Relaxed structures: Ge2SeS

In Ge2SeS, every Ge atom was replaced by Sn or Pb. Each began in the structure of Ge2SeS, and the atoms and the lattice relaxed within its symmetry.

Ge2SeS (Pmc21), relaxed in rev-vdW-DF2 (CP2K):
{"group": "Pmc2_1", "cell": {"a": 3.824, "b": 4.387, "c": 10.887}, "sites": [["Ge", "2a", 0, 0.1455, 0.6274], ["Ge", "2b", 0.5, 0.3935, 0.3792], ["S", "2a", 0, 0.2404, 0.85], ["Se", "2b", 0.5, 0.2559, 0.1433]]}

Sn2SeS (Pmc21), relaxed in rev-vdW-DF2 (CP2K):
{"group": "Pmc2_1", "cell": {"a": 4.158, "b": 4.503, "c": 11.704}, "sites": [["S", "2a", 0, 0.2193, 0.8511], ["Se", "2b", 0.5, 0.2808, 0.1431], ["Sn", "2a", 0, 0.1429, 0.6249], ["Sn", "2b", 0.5, 0.3926, 0.3809]]}

Pb2SeS (P4mm), relaxed in rev-vdW-DF2 (CP2K):
{"group": "P4mm", "cell": {"a": 4.325, "c": 6.163}, "sites": [["Pb", "1a", 0, 0, 0.2634], ["Pb", "1b", 0.5, 0.5, 0.7532], ["S", "1a", 0, 0, 0.7398], ["Se", "1b", 0.5, 0.5, 0.2436]]}
